ScInSb2Se2Te4 (Pm)

This crystal was derived from InSbSeTe2 (R3m; itself made from Sb2Te3 by substitution) by replacing 50% of the In by Ga in an ordered pattern, then replacing Ga by Sc.

The geometry is from r2SCAN+D3(BJ) (our DFT code, 500 eV cutoff) under symmetry constraints. Values from rVV10 (our DFT code) and BEEF-vdW (VASP) follow a separate relaxation.

Computing times, on virtual CPUs of a shared AMD EPYC server
Method | k-points | One run
r2SCAN+D3(BJ) (our DFT code) | 8×5×3 | 3.5 min on 1 CPU
rVV10 (our DFT code) | 8×5×3 | 1.9 min on 1 CPU
BEEF-vdW (VASP) | 8×5×3 | not given
SCAN (VASP) | 8×5×3 | not given
HSE06+D3(BJ) (VASP) | 8×6×4 | not given
One run is the wall time to compute the 10-atom cell from scratch, at fixed geometry with those k-points, plus any analysis of its bands, orbitals and charges, which differs between methods. HSE06+D3(BJ) (VASP) takes its exact exchange from every second k-point along each axis.

BEEF-vdW is a GGA with nonlocal correlation for dispersion forces, fitted with surface chemistry in mind. The density of states is a broadened average over interpolated bands, and can be 20% or more from the value at the Fermi level itself.

Property | Method and value
Formation energy (eV/atom) | r2SCAN+D3(BJ) gives −0.616, rVV10 gives −0.493, BEEF-vdW gives −0.509
Volume per atom (Å³) | r2SCAN+D3(BJ) gives 29.66, rVV10 gives 30.82, BEEF-vdW gives 32.08
Bulk modulus (GPa) | rVV10 gives 34
Density of states at E_F (states/eV per atom) | r2SCAN+D3(BJ) gives 0.07, rVV10 gives 0.13, BEEF-vdW gives 0.09
Shear modulus (GPa) | rVV10 gives 14
Highest phonon at Γ (cm⁻¹) | r2SCAN+D3(BJ) gives 234, rVV10 gives 212

It has no band gap in r2SCAN+D3(BJ).

At 0 K, r2SCAN+D3(BJ) finds no imaginary vibration at the zone centre.

The crystal is monoclinic, Pm (No. 6), with a = 7.220 Å, b = 4.121 Å, c = 10.222 Å, β = 102.8°. Its sites are Se 1a (0.787, 0, 0.3357), 1b (0.269, 1/2, 0.3325); Sc 1b (0.898, 1/2, 0.2025); In 1a (0.415, 0, 0.2170); Sb 1b (0.100, 1/2, 0.7988), 1a (0.608, 0, 0.8123); Te 1a (0.214, 0, 0.6309), 1b (0.713, 1/2, 0.6360), 1a (0.993, 0, 0.0138), 1b (0.504, 1/2, 0.0205).